Crystal record: P2TeSe6 (C2/m)

P2TeSe6 was modelled from Sb2TeSe6 (C2/m) by replacing Sb by P.

How was it computed?
r2SCAN+D3(BJ): meta-GGA DFT (VASP), gave the structure
HSE06+D3(BJ): hybrid DFT (VASP), at the r2SCAN+D3(BJ) geometry

Computing times, on virtual CPUs of a shared Intel Xeon server
Method | k-points | One run
r2SCAN+D3(BJ) (VASP) | 8×4×8 | not given
r2SCAN+D3(BJ) (GPAW) | 8×4×8 | 6.8 min on 6 CPUs
OFR2 (VASP) | 8×4×8 | not given
r2SCAN+rVV10 (VASP) | 8×4×8 | not given
HSE06+D3(BJ) (VASP) | 8×4×8 | not given
One run is the wall time to compute the 9-atom cell from scratch, at fixed geometry with those k-points, plus any analysis of its bands, orbitals and charges, which differs between methods. HSE06+D3(BJ) (VASP) takes its exact exchange from every second k-point along each axis.

The formation energy's elemental references include orthorhombic P. HSE06+D3(BJ) tends to make a metal's bands too wide and its moments too large, so a GGA is often nearer to measurement. The density of states is a broadened average over interpolated bands, and can be 20% or more from the value at the Fermi level itself.

Where are the atoms?
Monoclinic, C2/m (No. 12), with a = 15.953 Å, b = 3.599 Å, c = 7.480 Å, β = 105.0°
Se 4i (0.1696, 0, 0.578), 4i (0.1804, 0, 0.106), 4i (0.5024, 0, 0.277)
P 4i (0.3262, 0, 0.658)
Te 2a (0, 0, 0)

What is known of its stability?
In r2SCAN+D3(BJ) it is unstable against its elements.

What does the calculation predict?
Property | r2SCAN+D3(BJ) | HSE06+D3(BJ)
Formation energy (eV/atom) | 0.061 | n/a
Volume per atom (Å³) | 23.05 | n/a
Density of states at E_F (states/eV per atom) | 0.39 | 0.32

It has no band gap in r2SCAN+D3(BJ), and the states at the Fermi level are mainly Se p. It has none in HSE06+D3(BJ) either.